Computed properties of MgPtNiZn (I-4m2)

The starting structure is a calculated one from the Alexandria database (agm005181703).

The geometry is from r2SCAN (our DFT code, 500 eV cutoff) under symmetry constraints. Values from PBEsol (our DFT code) follow a separate relaxation.

Computing times, on virtual CPUs of a shared AMD EPYC server
Method | k-points | One run
r2SCAN (our DFT code) | 12×12×12 | 75 s on 1 CPU
PBEsol (our DFT code) | 12×12×12 | 45 s on 1 CPU
v2-sregTM (VASP) | 12×12×12 | not given
rSCAN (VASP) | 12×12×12 | not given
HSE06 (our DFT code) | 10×10×10 | 79 s on 6 CPUs
HSE12 (our DFT code) | 10×10×10 | 43 s on 6 CPUs
PBEsol+DMFT (w2dynamics) | 18×18×18 | not given
One run is the wall time to compute the 4-atom cell from scratch, at fixed geometry with those k-points, plus any analysis of its bands, orbitals and charges, which differs between methods. DMFT's k-points and times are for primitive cells, which can have fewer atoms, and one run covers its bands and all the iterations of its loop.

The properties listed below are for a state with no moment on Ni. The plasma energy is the unscreened one, from the bands' slopes on the Fermi surface, which was sampled on a fine grid of its own, and not on the k-mesh. It is not the plasmon's energy, which is shifted by transitions between bands. Among metals that have been measured, Drude fits to optical data mostly come within 10% of such values for simple and noble metals. They are up to about 40% lower for transition metals and their compounds, and lower still for strongly correlated ones. The mean over directions is a root mean square. Spin-orbit coupling can matter with Pt: in tests on metals with 5d elements, it lowered the plasma energy by 5% typically and 17% at most. The resistivity is only the part that phonons cause in a perfect, ordered crystal, by the Boltzmann equation with harmonic phonons and no thermal expansion. In tests, half of 74 compounds measured 1.1 to 2 times r2SCAN's value, or 1.2 to 2.1 times PBEsol's, in part from their defects. A quarter measured more, carbides often several times as much, and a few about a third less than was computed. Spin-orbit coupling is left out, and can matter with Pt: in tests with Ta, W, Re, Ir and Pt, leaving it out put the resistivity 4 to 36% low. The mean over directions is the inverse of the mean conductivity, and is near a polycrystal's value.

data_MgPtNiZn
_symmetry_space_group_name_H-M 'I-4m2'
_symmetry_Int_Tables_number 119
_cell_length_a 3.989
_cell_length_b 3.989
_cell_length_c 6.878
_cell_angle_alpha 90
_cell_angle_beta 90
_cell_angle_gamma 90
loop_
_atom_site_label
_atom_site_fract_x
_atom_site_fract_y
_atom_site_fract_z
Mg1 0 0 0
Ni1 0.5 0 0.25
Zn1 0 0 0.5
Pt1 0 0.5 0.25

At 0 K, r2SCAN finds no imaginary vibration in a supercell of 500 atoms.

Method | Formation energy (eV/atom) | Volume per atom (Å³) | Resistivity from phonons at 300 K (mean over directions), in μΩ cm | Drude plasma energy (mean over directions), in eV
r2SCAN | −0.497 | 13.68 | 4.90 | 6.45
PBEsol | −0.467 | 13.55 | 4.74 | 6.37

It has no band gap in r2SCAN. It has none in HSE06 or HSE12 either. Dynamical mean-field theory (PBEsol+DMFT in w2dynamics; U = 8.5 eV and J = 0.93 eV on Ni d) describes the paramagnet at 600 K. Such results depend on U and J. The paramagnet is a Fermi liquid. It has a mass enhancement of 1.2 and no large unscreened d moment.